Relaxed structures: Ca2Au2Ga3Al

A uniaxial stress strained Ca2Au2Ga3Al along [100]. Positive strain is tensile. Indices refer to the conventional cell of the ordered crystal (Cm). The atoms and the rest of the lattice relaxed, so that the only stress is the imposed one.

Ca2Au2Ga3Al (Cm), +1.2% uniaxial strain along [100], relaxed in r2SCAN (VASP):
{"group": "Cm", "cell": {"a": 10.452, "b": 4.453, "c": 6.791, "beta": 90.42}, "sites": [["Al", "2a", 0.2186, 0.5, 0.1942], ["Au", "2a", 0.2861, 0, 0.0057], ["Au", "2a", 0.374, 0.5, 0.5027], ["Ca", "2a", 0.1655, 0, 0.5078], ["Ca", "2a", 0.499, 0.5, 0.9994], ["Ga", "2a", 0.2095, 0.5, 0.8074], ["Ga", "2a", 0.4555, 0, 0.6957], ["Ga", "2a", 0.4583, 0, 0.3082]]}

Ca2Au2Ga3Al (Cm), +1.2% uniaxial strain along [100], relaxed in PBEsol (GPAW):
{"group": "Cm", "cell": {"a": 10.397, "b": 4.432, "c": 6.775, "beta": 90.33}, "sites": [["Al", "2a", 0.2183, 0.5, 0.1962], ["Au", "2a", 0.2862, 0, 0.0051], ["Au", "2a", 0.3751, 0.5, 0.5028], ["Ca", "2a", 0.1654, 0, 0.5075], ["Ca", "2a", 0.4994, 0.5, 0], ["Ga", "2a", 0.2098, 0.5, 0.8052], ["Ga", "2a", 0.4546, 0, 0.6983], ["Ga", "2a", 0.4577, 0, 0.3061]]}

Ca2Au2Ga3Al (Cm), +2.4% uniaxial strain along [100], relaxed in r2SCAN (VASP):
{"group": "Cm", "cell": {"a": 10.576, "b": 4.441, "c": 6.783, "beta": 90.43}, "sites": [["Al", "2a", 0.2203, 0.5, 0.1942], ["Au", "2a", 0.2864, 0, 0.0056], ["Au", "2a", 0.3736, 0.5, 0.503], ["Ca", "2a", 0.0002, 0, 0.9996], ["Ca", "2a", 0.1642, 0, 0.5076], ["Ga", "2a", 0.2099, 0.5, 0.8072], ["Ga", "2a", 0.4543, 0, 0.6959], ["Ga", "2a", 0.4577, 0, 0.3082]]}

Ca2Au2Ga3Al (Cm), +2.4% uniaxial strain along [100], relaxed in PBEsol (GPAW):
{"group": "Cm", "cell": {"a": 10.52, "b": 4.421, "c": 6.763, "beta": 90.34}, "sites": [["Al", "2a", 0.2194, 0.5, 0.1962], ["Au", "2a", 0.2865, 0, 0.005], ["Au", "2a", 0.3747, 0.5, 0.5029], ["Ca", "2a", 0.0004, 0, 0.0003], ["Ca", "2a", 0.1642, 0, 0.5074], ["Ga", "2a", 0.2103, 0.5, 0.8049], ["Ga", "2a", 0.454, 0, 0.6985], ["Ga", "2a", 0.4571, 0, 0.306]]}

Ca2Au2Ga3Al (Cm), +3.6% uniaxial strain along [100], relaxed in r2SCAN (VASP):
{"group": "Cm", "cell": {"a": 10.7, "b": 4.425, "c": 6.784, "beta": 90.45}, "sites": [["Al", "2a", 0.2223, 0.5, 0.1941], ["Au", "2a", 0.2868, 0, 0.0052], ["Au", "2a", 0.3729, 0.5, 0.5033], ["Ca", "2a", 0.0017, 0, 0.9998], ["Ca", "2a", 0.1624, 0, 0.5074], ["Ga", "2a", 0.211, 0.5, 0.807], ["Ga", "2a", 0.4532, 0, 0.6961], ["Ga", "2a", 0.4562, 0, 0.3082]]}

Ca2Au2Ga3Al (Cm), +3.6% uniaxial strain along [100], relaxed in PBEsol (GPAW):
{"group": "Cm", "cell": {"a": 10.643, "b": 4.406, "c": 6.761, "beta": 90.35}, "sites": [["Al", "2a", 0.2209, 0.5, 0.1962], ["Au", "2a", 0.2869, 0, 0.0048], ["Au", "2a", 0.3741, 0.5, 0.5032], ["Ca", "2a", 0.0018, 0, 0.0004], ["Ca", "2a", 0.1626, 0, 0.5073], ["Ga", "2a", 0.211, 0.5, 0.8046], ["Ga", "2a", 0.453, 0, 0.6988], ["Ga", "2a", 0.4562, 0, 0.3059]]}

Ca2Au2Ga3Al (Cm), +3.6% uniaxial strain along [100], other dimensions held, relaxed in r2SCAN (VASP):
{"group": "Cm", "cell": {"a": 10.7, "b": 4.465, "c": 6.804, "beta": 90.42}, "sites": [["Al", "2a", 0.2218, 0.5, 0.1939], ["Au", "2a", 0.2864, 0, 0.0057], ["Au", "2a", 0.3732, 0.5, 0.5029], ["Ca", "2a", 0.0009, 0, 0.9997], ["Ca", "2a", 0.1634, 0, 0.5076], ["Ga", "2a", 0.2112, 0.5, 0.8072], ["Ga", "2a", 0.4533, 0, 0.6958], ["Ga", "2a", 0.4564, 0, 0.3084]]}

Ca2Au2Ga3Al (Cm), +3.6% uniaxial strain along [100], other dimensions held, relaxed in PBEsol (GPAW):
{"group": "Cm", "cell": {"a": 10.643, "b": 4.441, "c": 6.796, "beta": 90.35}, "sites": [["Al", "2a", 0.221, 0.5, 0.1959], ["Au", "2a", 0.2866, 0, 0.0051], ["Au", "2a", 0.3743, 0.5, 0.503], ["Ca", "2a", 0.0013, 0, 0.0003], ["Ca", "2a", 0.1633, 0, 0.5073], ["Ga", "2a", 0.2113, 0.5, 0.805], ["Ga", "2a", 0.4528, 0, 0.6984], ["Ga", "2a", 0.456, 0, 0.3063]]}
